Relaxed structures: Ti2SnO6

In Ti2SnO6, one Ti atom in 6 was replaced by Zr or In. All runs used one cell of 27 atoms, in which the atoms and the lattice relaxed.

Ti2SnO6 (P-31m), relaxed in r2SCAN:
{"group": "P-31m", "cell": {"a": 5.012, "c": 4.449}, "sites": [["O", "6k", 0, 0.3435, 0.2356], ["Sn", "1b", 0, 0, 0.5], ["Ti", "2c", "1/3", "2/3", 0]]}

Ti2SnO6 (P-31m), relaxed in r2SCAN+D3(BJ):
{"group": "P-31m", "cell": {"a": 5.002, "c": 4.432}, "sites": [["O", "6k", 0, 0.3436, 0.2362], ["Sn", "1b", 0, 0, 0.5], ["Ti", "2c", "1/3", "2/3", 0]]}

Zr substituting for Ti in Ti2SnO6 (P-31m), 1 in 6, relaxed in r2SCAN:
{"group": "R32", "cell": {"a": 8.787, "c": 13.351}, "sites": [["O", "18f", 0.1011, 0.5432, 0.0867], ["O", "18f", 0.1023, 0.2176, 0.0875], ["O", "18f", 0.1069, 0.218, 0.7556], ["Sn", "9d", 0, 0.6675, 0], ["Ti", "6c", 0, 0, 0.1652], ["Ti", "9e", 0, 0.34, 0.5], ["Zr", "3b", 0, 0, 0.5]]}

Zr substituting for Ti in Ti2SnO6 (P-31m), 1 in 6, relaxed in PBEsol:
{"group": "R32", "cell": {"a": 8.775, "c": 13.341}, "sites": [["O", "18f", 0.1013, 0.2171, 0.0875], ["O", "18f", 0.1016, 0.5427, 0.0868], ["O", "18f", 0.1063, 0.2176, 0.7556], ["Sn", "9d", 0, 0.6678, 0], ["Ti", "6c", 0, 0, 0.1653], ["Ti", "9e", 0, 0.3399, 0.5], ["Zr", "3b", 0, 0, 0.5]]}

Zr substituting for Ti in Ti2SnO6 (P-31m), 1 in 6, relaxed in r2SCAN+D3(BJ):
{"group": "R32", "cell": {"a": 8.769, "c": 13.299}, "sites": [["O", "18f", 0.1011, 0.543, 0.0866], ["O", "18f", 0.1022, 0.2175, 0.0873], ["O", "18f", 0.1069, 0.2179, 0.7553], ["Sn", "9d", 0, 0.6676, 0], ["Ti", "6c", 0, 0, 0.1653], ["Ti", "9e", 0, 0.3399, 0.5], ["Zr", "3b", 0, 0, 0.5]]}

In substituting for Ti in Ti2SnO6 (P-31m), 1 in 6, spin-polarized, relaxed in r2SCAN:
{"group": "R32", "cell": {"a": 8.814, "c": 13.316}, "sites": [["In", "3b", 0, 0, 0.5], ["O", "18f", 0.0948, 0.5406, 0.0859], ["O", "18f", 0.1017, 0.2171, 0.0866], ["O", "18f", 0.1065, 0.2176, 0.7561], ["Sn", "9d", 0, 0.6687, 0], ["Ti", "6c", 0, 0, 0.169], ["Ti", "9e", 0, 0.3331, 0.5]]}

In substituting for Ti in Ti2SnO6 (P-31m), 1 in 6, spin-polarized, relaxed in PBEsol:
{"group": "R32", "cell": {"a": 8.808, "c": 13.304}, "sites": [["In", "3b", 0, 0, 0.5], ["O", "18f", 0.0945, 0.5399, 0.0858], ["O", "18f", 0.1004, 0.2163, 0.0866], ["O", "18f", 0.1059, 0.2173, 0.7562], ["Sn", "9d", 0, 0.6693, 0], ["Ti", "6c", 0, 0, 0.1685], ["Ti", "9e", 0, 0.3336, 0.5]]}

In substituting for Ti in Ti2SnO6 (P-31m), 1 in 6, spin-polarized, relaxed in r2SCAN+D3(BJ):
{"group": "R32", "cell": {"a": 8.796, "c": 13.264}, "sites": [["In", "3b", 0, 0, 0.5], ["O", "18f", 0.0949, 0.5407, 0.0858], ["O", "18f", 0.1014, 0.2169, 0.0864], ["O", "18f", 0.1065, 0.2176, 0.7559], ["Sn", "9d", 0, 0.6689, 0], ["Ti", "6c", 0, 0, 0.169], ["Ti", "9e", 0, 0.3331, 0.5]]}
